Relaxed structures: Ga2AsI

Sheets with different numbers of layers were taken from layered Ga2AsI, stacked as in the bulk. Each sheet stands free in vacuum, and its atoms and in-plane lattice relaxed.

A sheet of Ga2AsI (Cm), 1 layer, unstable to distortion according to a learned potential, relaxed in r2SCAN+D3(BJ):
12
Lattice="11.6603 0.0276 0 -0.6876 3.9174 0 0 0 19.0081" pbc="T T F"
As 4.782 2.858 6.61
Ga 3.735 0.656 6.89
As 1.443 0.253 7.399
I 8.603 1.51 8.346
Ga 1.388 2.263 8.806
Ga 4.85 2.87 8.998
Ga 10.799 1.896 9.878
Ga 7.004 3.248 10.343
Ga 4.495 0.789 10.474
As 2.74 2.5 10.865
I 9.606 3.705 11.733
I 6.392 1.122 12.417

A sheet of Ga2AsI (Cm), 1 layer, unstable to distortion according to a learned potential, relaxed in rVV10:
12
Lattice="11.8607 0.0285 0 -0.6993 3.984 0 0 0 19.0081" pbc="T T F"
As 4.901 2.914 6.547
Ga 3.804 0.668 6.799
As 1.444 0.253 7.296
I 8.717 1.53 8.295
Ga 1.462 2.31 8.729
Ga 4.968 2.925 9.003
Ga 10.997 1.93 9.874
Ga 7.185 3.314 10.422
Ga 4.537 0.796 10.525
As 2.715 2.53 10.907
I 9.813 3.776 11.835
I 6.427 1.128 12.529

A sheet of Ga2AsI (Cm), 2 layers, relaxed in r2SCAN+D3(BJ):
24
Lattice="11.5982 0.0144 0 -0.6884 3.9219 0 0 0 26.5412" pbc="T T F"
As 4.733 2.852 6.612
Ga 3.687 0.647 6.875
As 1.397 0.245 7.372
I 8.444 1.482 8.282
Ga 1.315 2.252 8.782
Ga 4.744 2.854 9
Ga 10.647 1.869 9.773
Ga 6.884 3.23 10.339
Ga 4.38 0.769 10.484
As 2.627 2.482 10.877
I 9.492 3.687 11.629
I 6.321 1.109 12.389
As 2.069 0.363 14.14
Ga 0.335 2.08 14.424
As 9.64 1.692 14.978
I 5.132 2.922 15.929
Ga 9.57 3.701 16.38
Ga 2.112 0.371 16.541
Ga 7.331 3.308 17.449
Ga 4.238 0.744 17.929
Ga 1.059 2.207 18.015
As 0.003 0.001 18.433
I 6.865 1.205 19.305
I 2.946 2.539 19.982

A sheet of Ga2AsI (Cm), 2 layers, relaxed in rVV10:
24
Lattice="11.8001 0.0107 0 -0.7017 3.9979 0 0 0 26.5412" pbc="T T F"
As 4.918 2.924 6.558
Ga 3.827 0.672 6.787
As 1.474 0.259 7.287
I 8.577 1.506 8.199
Ga 1.449 2.315 8.729
Ga 4.907 2.922 9.016
Ga 10.876 1.909 9.678
Ga 7.1 3.307 10.435
Ga 4.456 0.782 10.551
As 2.633 2.523 10.964
I 9.781 3.777 11.667
I 6.424 1.128 12.509
As 2.084 0.366 14.044
Ga 0.284 2.11 14.318
As 9.721 1.706 14.889
I 5.125 2.96 15.894
Ga 9.732 3.769 16.313
Ga 2.159 0.379 16.526
Ga 7.417 3.362 17.456
Ga 4.322 0.759 18.036
Ga 0.983 2.233 18.061
As 10.982 3.988 18.479
I 6.98 1.225 19.421
I 2.865 2.563 20.1
